Orthorhombic Cs2Y2MgCdSe6 from first principles

Cs2Y2MgCdSe6 was derived from CsYZnSe3 (Cmcm) by replacing 50% of the Zn by Mg in an ordered pattern, then replacing Zn by Cd.

Our DFT code relaxed the cell in r2SCAN, with our DFT code's soft PAW datasets, plane waves to 500 eV, Gaussian smearing of 0.02 eV. That geometry also served for the hybrid HSE06 (our DFT code). A copy was also relaxed with PBEsol (our DFT code).

Computing times, on virtual CPUs of a shared Intel Xeon server
Method | k-points | One run
r2SCAN (our DFT code) | 6×6×2 | 4.4 min on 2 CPUs
PBEsol (our DFT code) | 6×6×2 | 1.7 min on 2 CPUs
MS-B86bl (VASP) | 6×6×2 | not given
r2SCAN+SOC (our DFT code) | 6×6×2 | 5.6 min on 4 CPUs
r2SCAN0 (VASP) | 3×3×1 | not given
HSE06 (our DFT code) | 3×3×1 | 3.5 min on 1 CPU
One run is the wall time to compute the 12-atom cell from scratch, at fixed geometry with those k-points, plus any analysis of its bands, orbitals and charges, which differs between methods.

Property | Method and value
Band gap (eV) | r2SCAN gives 2.85, HSE06 gives 3.32, PBEsol gives 2.27
Formation energy (eV/atom) | r2SCAN gives −1.736, PBEsol gives −1.480
Volume per atom (Å³) | r2SCAN gives 31.97, PBEsol gives 30.52
Mean static permittivity | r2SCAN gives 11.0, PBEsol gives 12.1

In r2SCAN the gap is indirect; the valence edge is mainly Se p; the conduction edge is mainly Y d. r2SCAN0 typically makes a semiconductor's gap 0.7 eV too wide. The hybrid r2SCAN0 in the program VASP disagrees on the band gap, giving 4.33 eV.

At 0 K, r2SCAN finds no imaginary vibration at the zone centre.

The crystal is orthorhombic (Amm2). Its primitive cell in extended XYZ format, in Å:
12
Lattice="-4.2665 0 0 -2.1332 8.0469 0 0 0 -11.1731" pbc="T T T"
Mg -2.133 0.612 -8.38
Cd -4.266 7.369 -2.793
Se -2.133 7.199 -8.38
Se -4.266 0.954 -2.793
Se -4.266 6.138 -5.077
Se -2.133 1.863 -6.184
Se -2.133 1.863 -10.576
Se -4.266 6.138 -0.51
Y -4.266 0.014 -0.019
Y -4.266 0.014 -5.568
Cs -4.266 4.173 -8.38
Cs -2.133 3.897 -2.793